Relaxed structures: In3GaSe3S

Biaxial strain was applied to a sheet of In3GaSe3S in its plane. Positive strain is tensile. Only the atoms relaxed in the strained cells.

A sheet of In3GaSe3S, relaxed in LDA (VASP) (doubtful):
8
Lattice="3.8537 0 0 0 6.67 0 0 0 18.2268" pbc="T T F"
Se 1.927 3.386 6.508
Se 0 6.623 6.627
In 0 2.248 7.807
In 1.927 5.532 7.995
In 0 2.279 10.534
Ga 1.927 5.493 10.588
S 1.927 3.44 11.675
Se 0 6.572 11.705

A sheet of In3GaSe3S, -2.4% biaxial strain in its plane, relaxed in LDA (VASP) (doubtful):
8
Lattice="3.7614 0 0 0 6.5106 0 0 0 18.2268" pbc="T T F"
Se 1.881 3.315 6.453
Se 0 6.455 6.584
In 0 2.197 7.799
In 1.881 5.396 8.01
In 0 2.223 10.517
Ga 1.881 5.365 10.602
S 1.881 3.349 11.718
Se 0 6.425 11.755

A sheet of In3GaSe3S, -1.2% biaxial strain in its plane, relaxed in LDA (VASP) (doubtful):
8
Lattice="3.8077 0 0 0 6.5907 0 0 0 18.2268" pbc="T T F"
Se 1.904 3.35 6.48
Se 0 6.54 6.605
In 0 2.223 7.803
In 1.904 5.465 8.002
In 0 2.251 10.526
Ga 1.904 5.428 10.595
S 1.904 3.395 11.697
Se 0 6.498 11.729

A sheet of In3GaSe3S, +1.2% biaxial strain in its plane, relaxed in LDA (VASP) (doubtful):
8
Lattice="3.9002 0 0 0 6.7508 0 0 0 18.2268" pbc="T T F"
Se 1.95 3.421 6.535
Se 0 6.706 6.649
In 0 2.272 7.811
In 1.95 5.6 7.989
In 0 2.309 10.541
Ga 1.95 5.56 10.583
S 1.95 3.487 11.652
Se 0 6.649 11.68

A sheet of In3GaSe3S, +2.4% biaxial strain in its plane, relaxed in LDA (VASP):
8
Lattice="3.9464 0 0 0 6.8308 0 0 0 18.2268" pbc="T T F"
Se 1.973 3.455 6.562
Se 0 6.788 6.671
In 0 2.296 7.813
In 1.973 5.667 7.982
In 0 2.339 10.547
Ga 1.973 5.627 10.579
S 1.973 3.533 11.628
Se 0 6.726 11.656
